Relaxed structures: BaZrO3

One point defect at a time was put into BaZrO3: O vacancy; Ba-on-Zr antisite. The perfect cell has 35 atoms. Its lattice was held, and the atoms relaxed.

A neutral O vacancy in BaZrO3 (Pm-3m), 35-atom cell, relaxed in PBE (Quantum ESPRESSO):
34
Lattice="4.2312 -4.2312 -4.2312 -4.2312 0 -8.4623 0 8.4623 -4.2312" pbc="T T T"
O 0.002 4.278 -14.82
O 0.037 2.127 -12.753
Zr -0.007 0.03 -12.691
O -2.116 4.231 -12.693
Zr -0.002 4.251 -12.696
Ba -2.096 -2.126 -10.598
O 0.001 -0.01 -10.593
Ba -2.135 2.126 -10.558
Ba 2.116 2.116 -10.578
O -0.003 4.228 -10.581
Ba -2.11 6.347 -10.573
O 2.117 -4.209 -8.458
O -0.041 -2.104 -8.47
O -2.129 0.046 -8.463
Zr 0.004 0.001 -8.462
O 2.114 -0.022 -8.467
O 0.043 2.116 -8.468
O -2.123 4.189 -8.46
Zr 0 4.231 -8.462
O 2.123 4.274 -8.465
O -0.043 6.346 -8.457
Ba -2.126 2.117 -6.358
Ba 2.11 2.115 -6.351
Ba 2.126 -2.117 -6.336
O 0 0 -6.347
O 0.003 4.235 -6.344
Zr -0.004 -0.001 -4.232
O 2.129 -0.046 -4.231
O 0.041 2.104 -4.223
Zr 0.002 4.211 -4.228
O -0.037 6.335 -4.172
Zr 0.007 8.432 -4.234
O -0.001 0.01 -2.101
O -0.002 4.184 -2.104

A neutral Ba-on-Zr antisite in BaZrO3 (Pm-3m), 35-atom cell, relaxed in PBE (Quantum ESPRESSO):
35
Lattice="4.2312 -4.2312 -4.2312 -4.2312 0 -8.4623 0 8.4623 -4.2312" pbc="T T T"
O -0.08 4.379 -14.637
O 0.087 -1.99 -12.704
Zr 0.009 -0.007 -12.707
O 2.11 4.226 -12.682
O -2.129 4.758 -12.676
O -0.152 2.219 -12.636
Zr 0.012 4.313 -12.65
Ba 1.902 2.146 -10.793
O 0.015 0.048 -10.57
O -4.126 4.411 -10.605
O -0.124 4.275 -10.536
Ba -2.144 1.975 -10.427
Ba -1.975 6.313 -10.414
O 1.955 4.481 -8.57
O 2.901 1.383 -8.507
O 0.029 2.138 -8.463
O -0.096 6.377 -8.455
O 0.323 -2.021 -8.356
O -1.946 0.035 -8.372
Zr -0.019 -0.001 -8.439
O 2.232 0.05 -8.448
Zr -0.003 4.196 -8.417
O -2.135 4.371 -8.392
Ba -2.201 2.018 -6.428
Ba 2.221 -2.213 -6.276
O 0.062 0.132 -6.343
O 0.122 4.271 -6.293
Ba 2.058 2.03 -6.14
O 2.138 -0.039 -4.314
Ba -0.014 7.816 -4.263
Zr 0.017 -0.061 -4.239
O 0.126 2.158 -4.214
Zr 0.199 4.117 -4.216
Ba 2.311 -2.225 -2.377
O 0.079 0.186 -2.283
